Computed properties of Ti2ZrSnS8 (Cm)

Ti2ZrSnS8 was derived from TiSnS4 (P3m1; itself made from SnS2 by substitution) by replacing 50% of the Sn by Zr in an ordered pattern.

Method
The geometry is from rVV10 (our DFT code, 420 eV cutoff) under symmetry constraints. Values from r2SCAN+D3(BJ) (our DFT code) and the hybrid HSE06+D3(BJ) (our DFT code) follow a separate relaxation.

Computing times, on virtual CPUs of a shared Intel Xeon server
Method | k-points | One run
rVV10 (our DFT code) | 8×8×8 | 3.6 min on 2 CPUs
r2SCAN+D3(BJ) (our DFT code) | 8×8×8 | 1.7 min on 4 CPUs
HSE06+D3(BJ) (our DFT code) | 8×8×8 | 3.5 min on 16 CPUs
PBEsol+DMFT (w2dynamics) | 10×6×10 | not given
One run is the wall time to compute the 12-atom cell from scratch, at fixed geometry with those k-points, plus any analysis of its bands, orbitals and charges, which differs between methods. DMFT's k-points and times are for primitive cells, which can have fewer atoms, and one run covers its bands and all the iterations of its loop.

The formation energy's elemental references include the S8 molecule. HSE06+D3(BJ) (our DFT code): In tests on layered crystals, this functional made a layer's own lattice about 1% too small, and put the layers about 3% too close. The density of states is a broadened average over interpolated bands, and can be 20% or more from the value at the Fermi level itself. The geometry comes from the rVV10 functional, which tends to make lattice constants too large, by up to about 3%.

Structure
Monoclinic, Cm (No. 8), with a = 24.116 Å, b = 3.594 Å, c = 6.254 Å, β = 104.3°
S 2a (0.8782, 0, 0.545), 2a (0.3770, 0, 0.044), 2a (0.1208, 0, 0.451), 2a (0.6211, 0, 0.956), 2a (0.0049, 0, 0.009), 2a (0.5054, 0, 0.514), 2a (0.2458, 0, 0.246), 2a (0.7466, 0, 0.735)
Ti 2a (0.5574, 0, 0.236), 2a (0.0690, 0, 0.731)
Zr 2a (0.3139, 0, 0.645)
Sn 2a (0.8100, 0, 0.138)

Stability
At 0 K, rVV10 finds it unstable, with imaginary vibration at the zone centre (down to 61i cm⁻¹).

Properties
Method | Band gap (eV) | Formation energy (eV/atom) | Volume per atom (Å³) | Density of states within 0.4 eV of E_F (states/eV per atom)
rVV10 | 0.00 | −1.203 | 21.89 | 0.16
r2SCAN+D3(BJ) | 0.31 | n/a | 21.33 | n/a
HSE06+D3(BJ) | n/a | −1.342 | 20.09 | n/a

It has no band gap in rVV10, and the states at the Fermi level are mainly S p. SCAN+rVV10 in the program VASP has no result, as its relaxation didn't settle in 14 steps. Dynamical mean-field theory (PBEsol+DMFT in w2dynamics; U = 3.7 eV and J = 0.57 eV on Ti d; a static U of 3 eV on S p) describes the paramagnet at 600 K. Such results depend on U and J, and a gap is typically 0.6 eV off. The paramagnet is an insulator, whose states are 6% Ti d just below the gap and 69% just above. It has a gap of about 0.3 eV and no large unscreened d moment.